Relaxed structures: NbS

In NbS, a fraction x of the Nb atoms was replaced by Ta. Every composition used one cell of 12 atoms with 6 of these sites, and the atoms and the lattice relaxed.

NbS (P63/mmc), relaxed in optPBE-vdW (VASP):
{"group": "P6_3/mmc", "cell": {"a": 3.307, "c": 6.7}, "sites": [["Nb", "2a", 0, 0, 0], ["S", "2c", "1/3", "2/3", 0.25]]}

TaNb5S6 (P-31m), relaxed in PBEsol (our DFT code):
{"group": "P-31m", "cell": {"a": 5.624, "c": 6.609}, "sites": [["Nb", "1b", 0, 0, 0.5], ["Nb", "2c", "1/3", "2/3", 0], ["Nb", "2d", "1/3", "2/3", 0.5], ["S", "6k", 0, 0.3322, 0.7506], ["Ta", "1a", 0, 0, 0]]}

TaNb5S6 (P-31m), relaxed in LDA (GPAW):
{"group": "P-31m", "cell": {"a": 5.588, "c": 6.55}, "sites": [["Nb", "1b", 0, 0, 0.5], ["Nb", "2c", "1/3", "2/3", 0], ["Nb", "2d", "1/3", "2/3", 0.5], ["S", "6k", 0, 0.3325, 0.7504], ["Ta", "1a", 0, 0, 0]]}

TaNb5S6 (P-31m), relaxed in HSE06 (our DFT code):
{"group": "P-31m", "cell": {"a": 5.65, "c": 6.606}, "sites": [["Nb", "1b", 0, 0, 0.5], ["Nb", "2c", "1/3", "2/3", 0], ["Nb", "2d", "1/3", "2/3", 0.5], ["S", "6k", 0, 0.3322, 0.7505], ["Ta", "1a", 0, 0, 0]]}

TaNbS2 (P-31m), relaxed in PBEsol (our DFT code):
{"group": "P-31m", "cell": {"a": 5.606, "c": 6.626}, "sites": [["Nb", "1b", 0, 0, 0.5], ["Nb", "2c", "1/3", "2/3", 0], ["S", "6k", 0, 0.3333, 0.7495], ["Ta", "1a", 0, 0, 0], ["Ta", "2d", "1/3", "2/3", 0.5]]}

TaNbS2 (P-31m), relaxed in optPBE-vdW (VASP):
{"group": "P-31m", "cell": {"a": 5.695, "c": 6.74}, "sites": [["Nb", "1b", 0, 0, 0.5], ["Nb", "2c", "1/3", "2/3", 0], ["S", "6k", 0, 0.3333, 0.7495], ["Ta", "1a", 0, 0, 0], ["Ta", "2d", "1/3", "2/3", 0.5]]}

TaNbS2 (P-31m), relaxed in LDA (GPAW):
{"group": "P-31m", "cell": {"a": 5.573, "c": 6.566}, "sites": [["Nb", "1b", 0, 0, 0.5], ["Nb", "2c", "1/3", "2/3", 0], ["S", "6k", 0, 0.3333, 0.7496], ["Ta", "1a", 0, 0, 0], ["Ta", "2d", "1/3", "2/3", 0.5]]}

TaNbS2 (P-31m), relaxed in HSE06 (our DFT code):
{"group": "P-31m", "cell": {"a": 5.63, "c": 6.631}, "sites": [["Nb", "1b", 0, 0, 0.5], ["Nb", "2c", "1/3", "2/3", 0], ["S", "6k", 0, 0.3333, 0.7496], ["Ta", "1a", 0, 0, 0], ["Ta", "2d", "1/3", "2/3", 0.5]]}

Ta5NbS6 (P-31m), relaxed in PBEsol (our DFT code):
{"group": "P-31m", "cell": {"a": 5.587, "c": 6.647}, "sites": [["Nb", "1b", 0, 0, 0.5], ["S", "6k", 0, 0.3343, 0.7504], ["Ta", "1a", 0, 0, 0], ["Ta", "2c", "1/3", "2/3", 0], ["Ta", "2d", "1/3", "2/3", 0.5]]}

Ta5NbS6 (P-31m), relaxed in LDA (GPAW):
{"group": "P-31m", "cell": {"a": 5.558, "c": 6.585}, "sites": [["Nb", "1b", 0, 0, 0.5], ["S", "6k", 0, 0.3341, 0.7503], ["Ta", "1a", 0, 0, 0], ["Ta", "2c", "1/3", "2/3", 0], ["Ta", "2d", "1/3", "2/3", 0.5]]}

Ta5NbS6 (P-31m), relaxed in HSE06 (our DFT code):
{"group": "P-31m", "cell": {"a": 5.608, "c": 6.662}, "sites": [["Nb", "1b", 0, 0, 0.5], ["S", "6k", 0, 0.3343, 0.7504], ["Ta", "1a", 0, 0, 0], ["Ta", "2c", "1/3", "2/3", 0], ["Ta", "2d", "1/3", "2/3", 0.5]]}

TaS (P63/mmc), relaxed in optPBE-vdW (VASP):
{"group": "P6_3/mmc", "cell": {"a": 3.267, "c": 6.791}, "sites": [["S", "2c", "1/3", "2/3", 0.25], ["Ta", "2a", 0, 0, 0]]}
